Relaxed structures: InYAl2N4

In InYAl2N4, every Al atom was replaced by B, Sc, As or Sb. Each began in the structure of InYAl2N4, and the atoms and the lattice relaxed within its symmetry.

InYSc2N4 (Pmm2), relaxed in PBE (VASP):
{"group": "Pmm2", "cell": {"a": 3.819, "b": 4.694, "c": 6.644}, "sites": [["In", "1a", 0, 0, 0.6585], ["N", "1a", 0, 0, 0.3225], ["N", "1b", 0, 0.5, 0.6491], ["N", "1c", 0.5, 0, 0.8495], ["N", "1d", 0.5, 0.5, 0.1817], ["Sc", "1b", 0, 0.5, 0.3312], ["Sc", "1c", 0.5, 0, 0.1757], ["Y", "1d", 0.5, 0.5, 0.8318]]}

InYAs2N4 (Pmm2), held on the lattice of InYAl2N4, relaxed in PBE (VASP):
{"group": "Pmm2", "cell": {"a": 3.495, "b": 4.687, "c": 6.355}, "sites": [["As", "1b", 0, 0.5, 0.3327], ["As", "1c", 0.5, 0, 0.1763], ["In", "1a", 0, 0, 0.658], ["N", "1a", 0, 0, 0.3304], ["N", "1b", 0, 0.5, 0.6369], ["N", "1c", 0.5, 0, 0.8418], ["N", "1d", 0.5, 0.5, 0.1844], ["Y", "1d", 0.5, 0.5, 0.8394]]}
